Relaxed structures: Pd

In pure Pd, one Pd atom in 27 was replaced by Zn, Pt or Au. All runs used one cell of 27 atoms, in which the atoms and the lattice relaxed.

Zn substituting for Pd in Pd (Fm-3m), 1 in 27, relaxed in PBEsol:
{"group": "Fm-3m", "cell": {"a": 11.609}, "sites": [["Pd", "24e", 0, 0, 0.3333], ["Pd", "32f", 0.1666, 0.1666, 0.3334], ["Pd", "48h", 0, 0.1653, 0.1653], ["Zn", "4a", 0, 0, 0]]}

Pt substituting for Pd in Pd (Fm-3m), 1 in 27, relaxed in PBEsol:
{"group": "Fm-3m", "cell": {"a": 11.627}, "sites": [["Pd", "24e", 0, 0, 0.3336], ["Pd", "32f", 0.1667, 0.1667, 0.3333], ["Pd", "48h", 0, 0.1667, 0.1667], ["Pt", "4a", 0, 0, 0]]}

Au substituting for Pd in Pd (Fm-3m), 1 in 27, relaxed in PBEsol:
{"group": "Fm-3m", "cell": {"a": 11.647}, "sites": [["Au", "4a", 0, 0, 0], ["Pd", "24e", 0, 0, 0.3335], ["Pd", "32f", 0.1667, 0.1667, 0.3333], ["Pd", "48h", 0, 0.1674, 0.1674]]}
